Relaxed structures: TaNb3C3

In TaNb3C3, every Ta atom was replaced by Ti, Zr or W. Each began in the structure of TaNb3C3, and the atoms and the lattice relaxed within its symmetry.

TaNb3C3 (R3m), relaxed in r2SCAN (our DFT code):
{"group": "R3m", "cell": {"a": 3.133, "c": 30.733}, "sites": [["C", "3a", 0, 0, 0.0845], ["C", "3a", 0, 0, 0.5029], ["C", "3a", 0, 0, 0.9953], ["Nb", "3a", 0, 0, 0.2095], ["Nb", "3a", 0, 0, 0.3736], ["Nb", "3a", 0, 0, 0.7945], ["Ta", "3a", 0, 0, 0.6247]]}

TaNb3C3 (R3m), relaxed in PBEsol (our DFT code):
{"group": "R3m", "cell": {"a": 3.114, "c": 30.496}, "sites": [["C", "3a", 0, 0, 0.0844], ["C", "3a", 0, 0, 0.5031], ["C", "3a", 0, 0, 0.9957], ["Nb", "3a", 0, 0, 0.2093], ["Nb", "3a", 0, 0, 0.3736], ["Nb", "3a", 0, 0, 0.7944], ["Ta", "3a", 0, 0, 0.6246]]}

TaNb3C3 (R3m), relaxed in optB86b-vdW (VASP):
{"group": "R3m", "cell": {"a": 3.128, "c": 30.662}, "sites": [["C", "3a", 0, 0, 0.0044], ["C", "3a", 0, 0, 0.497], ["C", "3a", 0, 0, 0.9155], ["Nb", "3a", 0, 0, 0.2055], ["Nb", "3a", 0, 0, 0.6264], ["Nb", "3a", 0, 0, 0.7906], ["Ta", "3a", 0, 0, 0.3756]]}

TaNb3C3 (R3m), relaxed in r2SCAN+SOC (our DFT code):
{"group": "R3m", "cell": {"a": 3.132, "c": 30.741}, "sites": [["C", "3a", 0, 0, 0.0845], ["C", "3a", 0, 0, 0.5029], ["C", "3a", 0, 0, 0.9953], ["Nb", "3a", 0, 0, 0.2095], ["Nb", "3a", 0, 0, 0.3736], ["Nb", "3a", 0, 0, 0.7945], ["Ta", "3a", 0, 0, 0.6247]]}

TaNb3C3 (R3m), relaxed in MS0 (VASP):
{"group": "R3m", "cell": {"a": 3.124, "c": 30.617}, "sites": [["C", "3a", 0, 0, 0.0844], ["C", "3a", 0, 0, 0.5031], ["C", "3a", 0, 0, 0.9954], ["Nb", "3a", 0, 0, 0.2094], ["Nb", "3a", 0, 0, 0.3734], ["Nb", "3a", 0, 0, 0.7945], ["Ta", "3a", 0, 0, 0.6247]]}

TaNb3C3 (R3m), relaxed in HSE06 (our DFT code):
{"group": "R3m", "cell": {"a": 3.117, "c": 30.585}, "sites": [["C", "3a", 0, 0, 0.0845], ["C", "3a", 0, 0, 0.5027], ["C", "3a", 0, 0, 0.9957], ["Nb", "3a", 0, 0, 0.2092], ["Nb", "3a", 0, 0, 0.3736], ["Nb", "3a", 0, 0, 0.7945], ["Ta", "3a", 0, 0, 0.6249]]}

TaNb3C3 (R3m), relaxed in HSE12s (our DFT code):
{"group": "R3m", "cell": {"a": 3.113, "c": 30.538}, "sites": [["C", "3a", 0, 0, 0.0845], ["C", "3a", 0, 0, 0.5027], ["C", "3a", 0, 0, 0.9957], ["Nb", "3a", 0, 0, 0.2091], ["Nb", "3a", 0, 0, 0.3737], ["Nb", "3a", 0, 0, 0.7944], ["Ta", "3a", 0, 0, 0.6249]]}

TiNb3C3 (R3m), relaxed in MS0 (VASP):
{"group": "R3m", "cell": {"a": 3.11, "c": 30.586}, "sites": [["C", "3a", 0, 0, 0.0054], ["C", "3a", 0, 0, 0.4967], ["C", "3a", 0, 0, 0.9159], ["Nb", "3a", 0, 0, 0.206], ["Nb", "3a", 0, 0, 0.6264], ["Nb", "3a", 0, 0, 0.7908], ["Ti", "3a", 0, 0, 0.3739]]}

TiNb3C3 (R3m), relaxed in HSE06 (our DFT code):
{"group": "R3m", "cell": {"a": 3.096, "c": 30.556}, "sites": [["C", "3a", 0, 0, 0.084], ["C", "3a", 0, 0, 0.5031], ["C", "3a", 0, 0, 0.9946], ["Nb", "3a", 0, 0, 0.2091], ["Nb", "3a", 0, 0, 0.3735], ["Nb", "3a", 0, 0, 0.7941], ["Ti", "3a", 0, 0, 0.6266]]}

TiNb3C3 (R3m), relaxed in HSE12s (our DFT code):
{"group": "R3m", "cell": {"a": 3.091, "c": 30.518}, "sites": [["C", "3a", 0, 0, 0.084], ["C", "3a", 0, 0, 0.5031], ["C", "3a", 0, 0, 0.9946], ["Nb", "3a", 0, 0, 0.209], ["Nb", "3a", 0, 0, 0.3736], ["Nb", "3a", 0, 0, 0.794], ["Ti", "3a", 0, 0, 0.6268]]}

ZrNb3C3 (R3m), relaxed in PBEsol (our DFT code):
{"group": "R3m", "cell": {"a": 3.151, "c": 31.028}, "sites": [["C", "3a", 0, 0, 0.0848], ["C", "3a", 0, 0, 0.5015], ["C", "3a", 0, 0, 0.9991], ["Nb", "3a", 0, 0, 0.206], ["Nb", "3a", 0, 0, 0.3752], ["Nb", "3a", 0, 0, 0.7934], ["Zr", "3a", 0, 0, 0.6251]]}

ZrNb3C3 (R3m), relaxed in r2SCAN+SOC (our DFT code):
{"group": "R3m", "cell": {"a": 3.176, "c": 31.27}, "sites": [["C", "3a", 0, 0, 0.0011], ["C", "3a", 0, 0, 0.4985], ["C", "3a", 0, 0, 0.9151], ["Nb", "3a", 0, 0, 0.2066], ["Nb", "3a", 0, 0, 0.6247], ["Nb", "3a", 0, 0, 0.7942], ["Zr", "3a", 0, 0, 0.3749]]}

ZrNb3C3 (R3m), relaxed in MS0 (VASP):
{"group": "R3m", "cell": {"a": 3.171, "c": 31.171}, "sites": [["C", "3a", 0, 0, 0.0848], ["C", "3a", 0, 0, 0.5015], ["C", "3a", 0, 0, 0.999], ["Nb", "3a", 0, 0, 0.2056], ["Nb", "3a", 0, 0, 0.3754], ["Nb", "3a", 0, 0, 0.7933], ["Zr", "3a", 0, 0, 0.6253]]}

ZrNb3C3 (R3m), relaxed in HSE06 (our DFT code):
{"group": "R3m", "cell": {"a": 3.158, "c": 31.126}, "sites": [["C", "3a", 0, 0, 0.0848], ["C", "3a", 0, 0, 0.5013], ["C", "3a", 0, 0, 0.9992], ["Nb", "3a", 0, 0, 0.2056], ["Nb", "3a", 0, 0, 0.3753], ["Nb", "3a", 0, 0, 0.7934], ["Zr", "3a", 0, 0, 0.6254]]}

ZrNb3C3 (R3m), relaxed in HSE12s (our DFT code):
{"group": "R3m", "cell": {"a": 3.156, "c": 31.065}, "sites": [["C", "3a", 0, 0, 0.0848], ["C", "3a", 0, 0, 0.5014], ["C", "3a", 0, 0, 0.9992], ["Nb", "3a", 0, 0, 0.2053], ["Nb", "3a", 0, 0, 0.3755], ["Nb", "3a", 0, 0, 0.7932], ["Zr", "3a", 0, 0, 0.6256]]}

WNb3C3 (R3m), relaxed in PBEsol (our DFT code):
{"group": "R3m", "cell": {"a": 3.091, "c": 30.167}, "sites": [["C", "3a", 0, 0, 0.0843], ["C", "3a", 0, 0, 0.5042], ["C", "3a", 0, 0, 0.9937], ["Nb", "3a", 0, 0, 0.2111], ["Nb", "3a", 0, 0, 0.3728], ["Nb", "3a", 0, 0, 0.7944], ["W", "3a", 0, 0, 0.6245]]}

WNb3C3 (R3m), relaxed in optB86b-vdW (VASP):
{"group": "R3m", "cell": {"a": 3.105, "c": 30.33}, "sites": [["C", "3a", 0, 0, 0.0843], ["C", "3a", 0, 0, 0.5042], ["C", "3a", 0, 0, 0.9937], ["Nb", "3a", 0, 0, 0.2113], ["Nb", "3a", 0, 0, 0.3728], ["Nb", "3a", 0, 0, 0.7944], ["W", "3a", 0, 0, 0.6243]]}

WNb3C3 (R3m), relaxed in r2SCAN+SOC (our DFT code):
{"group": "R3m", "cell": {"a": 3.109, "c": 30.386}, "sites": [["C", "3a", 0, 0, 0.0844], ["C", "3a", 0, 0, 0.5042], ["C", "3a", 0, 0, 0.9933], ["Nb", "3a", 0, 0, 0.2113], ["Nb", "3a", 0, 0, 0.3728], ["Nb", "3a", 0, 0, 0.7945], ["W", "3a", 0, 0, 0.6246]]}

WNb3C3 (R3m), relaxed in MS0 (VASP):
{"group": "R3m", "cell": {"a": 3.102, "c": 30.255}, "sites": [["C", "3a", 0, 0, 0.0064], ["C", "3a", 0, 0, 0.4957], ["C", "3a", 0, 0, 0.9157], ["Nb", "3a", 0, 0, 0.2055], ["Nb", "3a", 0, 0, 0.6274], ["Nb", "3a", 0, 0, 0.7887], ["W", "3a", 0, 0, 0.3756]]}

WNb3C3 (R3m), relaxed in HSE06 (our DFT code):
{"group": "R3m", "cell": {"a": 3.096, "c": 30.143}, "sites": [["C", "3a", 0, 0, 0.0064], ["C", "3a", 0, 0, 0.496], ["C", "3a", 0, 0, 0.9156], ["Nb", "3a", 0, 0, 0.2056], ["Nb", "3a", 0, 0, 0.6273], ["Nb", "3a", 0, 0, 0.7888], ["W", "3a", 0, 0, 0.3752]]}

WNb3C3 (R3m), relaxed in HSE12s (our DFT code):
{"group": "R3m", "cell": {"a": 3.091, "c": 30.1}, "sites": [["C", "3a", 0, 0, 0.0844], ["C", "3a", 0, 0, 0.504], ["C", "3a", 0, 0, 0.9936], ["Nb", "3a", 0, 0, 0.2111], ["Nb", "3a", 0, 0, 0.3727], ["Nb", "3a", 0, 0, 0.7944], ["W", "3a", 0, 0, 0.6249]]}
